Relaxed structures: SnF2

In SnF2, one Sn atom in 8 was replaced by Ga or In. All runs used one cell of 24 atoms, in which the atoms and the lattice relaxed.

SnF2 (P41212), relaxed in PBE (VASP):
{"group": "P4_12_12", "cell": {"a": 5.245, "c": 8.461}, "sites": [["F", "8b", 0.1431, 0.2558, 0.1724], ["Sn", "4a", 0.0032, 0.0032, 0.5]]}

Ga substituting for Sn in SnF2 (P41212), 1 in 8, spin-polarized, relaxed in PBE (VASP):
{"group": "C2", "cell": {"a": 18.13, "b": 7.445, "c": 7.317, "beta": 112.11}, "sites": [["F", "4c", 0.0348, 0.7903, 0.2548], ["F", "4c", 0.0353, 0.3054, 0.7315], ["F", "4c", 0.0859, 0.9553, 0.6351], ["F", "4c", 0.0879, 0.442, 0.136], ["F", "4c", 0.1637, 0.5496, 0.7371], ["F", "4c", 0.1647, 0.0467, 0.2241], ["F", "4c", 0.2092, 0.6851, 0.4125], ["F", "4c", 0.2108, 0.1954, 0.9051], ["Ga", "2b", 0, 0.796, 0.5], ["Sn", "2a", 0, 0.2412, 0], ["Sn", "4c", 0.1236, 0.7453, 0.1271], ["Sn", "4c", 0.1262, 0.2642, 0.6177], ["Sn", "4c", 0.2497, 0.7521, 0.754]]}

In substituting for Sn in SnF2 (P41212), 1 in 8, spin-polarized, relaxed in PBE (VASP):
{"group": "C2", "cell": {"a": 18.148, "b": 7.429, "c": 7.412, "beta": 113.6}, "sites": [["F", "4c", 0.0354, 0.2995, 0.7328], ["F", "4c", 0.0367, 0.7925, 0.2403], ["F", "4c", 0.0883, 0.4394, 0.1371], ["F", "4c", 0.0933, 0.9575, 0.6452], ["F", "4c", 0.1533, 0.5671, 0.7114], ["F", "4c", 0.1681, 0.0417, 0.2165], ["F", "4c", 0.2115, 0.6857, 0.4091], ["F", "4c", 0.2156, 0.2109, 0.9108], ["In", "2b", 0, 0.7616, 0.5], ["Sn", "2a", 0, 0.238, 0], ["Sn", "4c", 0.1252, 0.7439, 0.1189], ["Sn", "4c", 0.1254, 0.2556, 0.6198], ["Sn", "4c", 0.2474, 0.7565, 0.7447]]}
